Relaxed structures: AlGaN2

A uniaxial stress strained AlGaN2 along [0001]. Positive strain is tensile. The atoms and the rest of the lattice relaxed, so that the only stress is the imposed one.

AlGaN2 (P3m1), relaxed in AM05 (ABINIT):
{"group": "P3m1", "cell": {"a": 3.153, "c": 5.105}, "sites": [["Al", "1c", "2/3", "1/3", 0.9995], ["Ga", "1a", 0, 0, 0.5018], ["N", "1a", 0, 0, 0.8863], ["N", "1c", "2/3", "1/3", 0.3724]]}

AlGaN2 (P3m1), relaxed in SCAN (GPAW):
{"group": "P3m1", "cell": {"a": 3.158, "c": 5.122}, "sites": [["Al", "1c", "2/3", "1/3", 0.9999], ["Ga", "1a", 0, 0, 0.5025], ["N", "1a", 0, 0, 0.889], ["N", "1c", "2/3", "1/3", 0.3685]]}

AlGaN2 (P3m1), -2.4% uniaxial strain along [0001], relaxed in PBEsol (VASP):
{"group": "P3m1", "cell": {"a": 3.162, "c": 4.973}, "sites": [["Al", "1c", "2/3", "1/3", 0.9968], ["Ga", "1a", 0, 0, 0.4989], ["N", "1a", 0, 0, 0.8893], ["N", "1c", "2/3", "1/3", 0.375]]}

AlGaN2 (P3m1), -2.4% uniaxial strain along [0001], relaxed in SCAN (GPAW):
{"group": "P3m1", "cell": {"a": 3.175, "c": 4.999}, "sites": [["Al", "1c", "2/3", "1/3", 0.9971], ["Ga", "1a", 0, 0, 0.4994], ["N", "1a", 0, 0, 0.8922], ["N", "1c", "2/3", "1/3", 0.3713]]}

AlGaN2 (P3m1), -1.2% uniaxial strain along [0001], relaxed in PBEsol (VASP):
{"group": "P3m1", "cell": {"a": 3.154, "c": 5.035}, "sites": [["Al", "1c", "2/3", "1/3", 0.9983], ["Ga", "1a", 0, 0, 0.5005], ["N", "1a", 0, 0, 0.8878], ["N", "1c", "2/3", "1/3", 0.3735]]}

AlGaN2 (P3m1), -1.2% uniaxial strain along [0001], relaxed in SCAN (GPAW):
{"group": "P3m1", "cell": {"a": 3.166, "c": 5.061}, "sites": [["Al", "1c", "2/3", "1/3", 0.9986], ["Ga", "1a", 0, 0, 0.5011], ["N", "1a", 0, 0, 0.8905], ["N", "1c", "2/3", "1/3", 0.3698]]}

AlGaN2 (P3m1), +1.2% uniaxial strain along [0001], relaxed in PBEsol (VASP):
{"group": "P3m1", "cell": {"a": 3.139, "c": 5.157}, "sites": [["Al", "1c", "2/3", "1/3", 0.0007], ["Ga", "1a", 0, 0, 0.503], ["N", "1a", 0, 0, 0.8853], ["N", "1c", "2/3", "1/3", 0.3709]]}

AlGaN2 (P3m1), +1.2% uniaxial strain along [0001], relaxed in SCAN (GPAW):
{"group": "P3m1", "cell": {"a": 3.15, "c": 5.184}, "sites": [["Al", "1c", "2/3", "1/3", 0.0011], ["Ga", "1a", 0, 0, 0.5038], ["N", "1a", 0, 0, 0.8878], ["N", "1c", "2/3", "1/3", 0.3674]]}

AlGaN2 (P3m1), +2.4% uniaxial strain along [0001], relaxed in PBEsol (VASP):
{"group": "P3m1", "cell": {"a": 3.133, "c": 5.218}, "sites": [["Al", "1c", "2/3", "1/3", 0.0017], ["Ga", "1a", 0, 0, 0.504], ["N", "1a", 0, 0, 0.8844], ["N", "1c", "2/3", "1/3", 0.3699]]}

AlGaN2 (P3m1), +2.4% uniaxial strain along [0001], relaxed in AM05 (ABINIT):
{"group": "P3m1", "cell": {"a": 3.14, "c": 5.227}, "sites": [["Al", "1c", "2/3", "1/3", 0.0017], ["Ga", "1a", 0, 0, 0.504], ["N", "1a", 0, 0, 0.8842], ["N", "1c", "2/3", "1/3", 0.3701]]}

AlGaN2 (P3m1), +2.4% uniaxial strain along [0001], relaxed in SCAN (GPAW):
{"group": "P3m1", "cell": {"a": 3.144, "c": 5.245}, "sites": [["Al", "1c", "2/3", "1/3", 0.0019], ["Ga", "1a", 0, 0, 0.5044], ["N", "1a", 0, 0, 0.8868], ["N", "1c", "2/3", "1/3", 0.3668]]}

AlGaN2 (P3m1), +2.4% uniaxial strain along [0001], other dimensions held, relaxed in PBEsol (VASP):
{"group": "P3m1", "cell": {"a": 3.146, "c": 5.218}, "sites": [["Al", "1c", "2/3", "1/3", 0.0014], ["Ga", "1a", 0, 0, 0.5036], ["N", "1a", 0, 0, 0.8847], ["N", "1c", "2/3", "1/3", 0.3703]]}

AlGaN2 (P3m1), +2.4% uniaxial strain along [0001], other dimensions held, relaxed in SCAN (GPAW):
{"group": "P3m1", "cell": {"a": 3.158, "c": 5.245}, "sites": [["Al", "1c", "2/3", "1/3", 0.0016], ["Ga", "1a", 0, 0, 0.504], ["N", "1a", 0, 0, 0.8871], ["N", "1c", "2/3", "1/3", 0.3673]]}
